Relaxed structures: In4PAs2Sb

In In4PAs2Sb, every In atom was replaced by Al or Ga. Each began in the structure of In4PAs2Sb, and the atoms and the lattice relaxed within its symmetry.

In4PAs2Sb (R3m), relaxed in r2SCAN (our DFT code):
{"group": "R3m", "cell": {"a": 4.361, "c": 42.85}, "sites": [["As", "3a", 0, 0, 0.249], ["As", "3a", 0, 0, 0.9976], ["In", "3a", 0, 0, 0.1872], ["In", "3a", 0, 0, 0.4431], ["In", "3a", 0, 0, 0.6844], ["In", "3a", 0, 0, 0.9357], ["P", "3a", 0, 0, 0.5027], ["Sb", "3a", 0, 0, 0.7503]]}

In4PAs2Sb (R3m), relaxed in LDA (VASP):
{"group": "R3m", "cell": {"a": 4.305, "c": 42.307}, "sites": [["As", "3a", 0, 0, 0.0024], ["As", "3a", 0, 0, 0.751], ["In", "3a", 0, 0, 0.0643], ["In", "3a", 0, 0, 0.3156], ["In", "3a", 0, 0, 0.5568], ["In", "3a", 0, 0, 0.8129], ["P", "3a", 0, 0, 0.4972], ["Sb", "3a", 0, 0, 0.2497]]}

Al4PAs2Sb (R3m), relaxed in r2SCAN (our DFT code):
{"group": "R3m", "cell": {"a": 4.064, "c": 39.946}, "sites": [["Al", "3a", 0, 0, 0.1873], ["Al", "3a", 0, 0, 0.4436], ["Al", "3a", 0, 0, 0.6839], ["Al", "3a", 0, 0, 0.9356], ["As", "3a", 0, 0, 0.249], ["As", "3a", 0, 0, 0.9973], ["P", "3a", 0, 0, 0.503], ["Sb", "3a", 0, 0, 0.7503]]}

Al4PAs2Sb (R3m), relaxed in LDA (VASP):
{"group": "R3m", "cell": {"a": 4.037, "c": 39.691}, "sites": [["Al", "3a", 0, 0, 0.1872], ["Al", "3a", 0, 0, 0.4438], ["Al", "3a", 0, 0, 0.6839], ["Al", "3a", 0, 0, 0.9356], ["As", "3a", 0, 0, 0.2489], ["As", "3a", 0, 0, 0.9972], ["P", "3a", 0, 0, 0.5032], ["Sb", "3a", 0, 0, 0.7502]]}

Ga4PAs2Sb (R3m), relaxed in r2SCAN (our DFT code):
{"group": "R3m", "cell": {"a": 4.052, "c": 39.768}, "sites": [["As", "3a", 0, 0, 0.2489], ["As", "3a", 0, 0, 0.9975], ["Ga", "3a", 0, 0, 0.1871], ["Ga", "3a", 0, 0, 0.4433], ["Ga", "3a", 0, 0, 0.6844], ["Ga", "3a", 0, 0, 0.9357], ["P", "3a", 0, 0, 0.5024], ["Sb", "3a", 0, 0, 0.7508]]}

Ga4PAs2Sb (R3m), relaxed in LDA (VASP):
{"group": "R3m", "cell": {"a": 4.01, "c": 39.356}, "sites": [["As", "3a", 0, 0, 0.0026], ["As", "3a", 0, 0, 0.7511], ["Ga", "3a", 0, 0, 0.0644], ["Ga", "3a", 0, 0, 0.3158], ["Ga", "3a", 0, 0, 0.5565], ["Ga", "3a", 0, 0, 0.813], ["P", "3a", 0, 0, 0.4973], ["Sb", "3a", 0, 0, 0.2493]]}

Ga4PAs2Sb (R3m), held on the lattice of In4PAs2Sb, relaxed in r2SCAN (our DFT code):
{"group": "R3m", "cell": {"a": 4.361, "c": 42.844}, "sites": [["As", "3a", 0, 0, 0.2487], ["As", "3a", 0, 0, 0.9973], ["Ga", "3a", 0, 0, 0.1872], ["Ga", "3a", 0, 0, 0.4433], ["Ga", "3a", 0, 0, 0.6844], ["Ga", "3a", 0, 0, 0.9356], ["P", "3a", 0, 0, 0.5016], ["Sb", "3a", 0, 0, 0.752]]}

Ga4PAs2Sb (R3m), held on the lattice of In4PAs2Sb, relaxed in LDA (VASP):
{"group": "R3m", "cell": {"a": 4.304, "c": 42.321}, "sites": [["As", "3a", 0, 0, 0.2488], ["As", "3a", 0, 0, 0.9973], ["Ga", "3a", 0, 0, 0.1872], ["Ga", "3a", 0, 0, 0.4436], ["Ga", "3a", 0, 0, 0.6841], ["Ga", "3a", 0, 0, 0.9354], ["P", "3a", 0, 0, 0.5019], ["Sb", "3a", 0, 0, 0.7518]]}
